Pd2Ag2Sn3 (Amm2)

Pd2Ag2Sn3 was derived from Ni2Cu2Sn3 (Cm; itself made from Cu by substitution) by replacing Cu by Ag, then replacing Ni by Pd.

The geometry is from PBEsol (our DFT code, 420 eV cutoff) under symmetry constraints. Values from the machine-learned potential PET-OMat-S follow a separate relaxation.

Computing times, on virtual CPUs of a shared AMD EPYC server
Method | k-points | One run
PBEsol (our DFT code) | 9×9×9 | 1.8 min on 1 CPU
r2SCAN (VASP) | 9×9×9 | not given
HSE06 (our DFT code) | 7×7×7 | 2 min on 8 CPUs
HSE03 (our DFT code) | 7×7×7 | 82 s on 8 CPUs
PET-OMat-S | n/a | under 1 s on 1 CPU
One run is the wall time to compute the 7-atom cell from scratch, at fixed geometry with those k-points, plus any analysis of its bands, orbitals and charges, which differs between methods.

The density of states is a broadened average over interpolated bands, and can be 20% or more from the value at the Fermi level itself.

Property | Method and value
Formation energy (eV/atom) | PBEsol gives −0.150, PET-OMat-S gives −0.136
Volume per atom (Å³) | PBEsol gives 20.06, PET-OMat-S gives 21.22
Bulk modulus (GPa) | PET-OMat-S gives 66
Density of states at E_F (states/eV per atom) | PBEsol gives 0.41

It has no band gap in PBEsol, and the states at the Fermi level are mainly Sn p and Pd d. It has none in HSE06 or HSE03 either.

At 0 K, PET-OMat-S finds no imaginary vibration in a supercell of 28 atoms.

The crystal is orthorhombic (Amm2). Its primitive cell in POSCAR format:
Pd2Ag2Sn3
1.0
0.0937 0 -4.0449
0 -4.0417 0
-8.5842 2.0209 -0.1989
Pd Ag Sn
2 2 3
Direct
0.2143 0.3779 0.7558
0.7143 0.8772 0.7544
0.2143 0.1405 0.281
0.7143 0.2561 0.5123
0.2143 0.9807 0.9615
0.7143 0.6006 0.2013
0.2143 0.7669 0.5338